Crystal record: LaAuMn2 (R3m)

This crystal was built from LaAuCu2 (R3m) by replacing Cu by Mn.

r2SCAN: meta-GGA DFT (our DFT code), gave the structure
HSE06: hybrid DFT (our DFT code), relaxed for itself
PBEsol: plane-wave DFT (our DFT code), relaxed for itself

Computing times, on virtual CPUs of a shared AMD EPYC server
Method | k-points | One run
r2SCAN (our DFT code) | 10×10×10 | 3.4 min on 1 CPU
PBEsol (our DFT code) | 10×10×10 | 59 s on 1 CPU
revTPSS (VASP) | 10×10×10 | not given
HSE06 (our DFT code) | 8×8×8 | 3.8 min on 16 CPUs
PBEsol+DMFT (w2dynamics) | 10×10×10 | not given
One run is the wall time to compute the 4-atom cell from scratch, at fixed geometry with those k-points, plus any analysis of its bands, orbitals and charges, which differs between methods. DMFT's k-points and times are for primitive cells, which can have fewer atoms, and one run covers its bands and all the iterations of its loop.

r2SCAN tends to overstate a metal's moments. The formation energy's elemental references include antiferromagnetic fcc Mn. HSE06 tends to make a metal's bands too wide and its moments too large, so a GGA is often nearer to measurement. The density of states is a broadened average over interpolated bands, and can be 20% or more from the value at the Fermi level itself. Bulk LaAuMn2 was computed with parallel spins. At its relaxed geometry under PBEsol, the lower of two antiparallel starts ends about 300 meV per magnetic atom lower, so the moment, gap and stability given are not the ground state's. That test may not hold for r2SCAN, which finds much larger moments.

Trigonal, R3m (No. 160, hexagonal axes), with a = 4.559 Å, c = 15.653 Å
Mn 3a (0, 0, 0.2162), 3a (0, 0, 0.4759)
La 3a (0, 0, 0.0136)
Au 3a (0, 0, 0.8155)

Property | r2SCAN | HSE06 | PBEsol
Formation energy (eV/atom) | −0.230 | −0.253 | 0.178
Spin moment per atom (μB) | 1.92 | 2.10 | 1.63
Volume per atom (Å³) | 23.48 | 24.14 | 21.22
Bulk modulus (GPa) | n/a | n/a | 25
Density of states at E_F (states/eV per atom) | 0.66 | 0.53 | 1.44
Shear modulus (GPa) | n/a | n/a | 16

It has no band gap in r2SCAN, and the states at the Fermi level are mainly La d and Mn d. It has none in HSE06 either. The machine-learned potential SevenNet-0 has no result, as it relaxes the crystal to another structure. Dynamical mean-field theory (PBEsol+DMFT in w2dynamics; U = 6 eV and J = 0.76 eV on Mn d; no 4f states) describes the paramagnet at 600 K. Such results depend on U and J. The paramagnet is a metal whose carriers scatter strongly off the large moments of Mn, so no mass enhancement is given. It has unscreened d moments of up to 3.8 μB.

At 0 K, r2SCAN finds no imaginary vibration at the zone centre.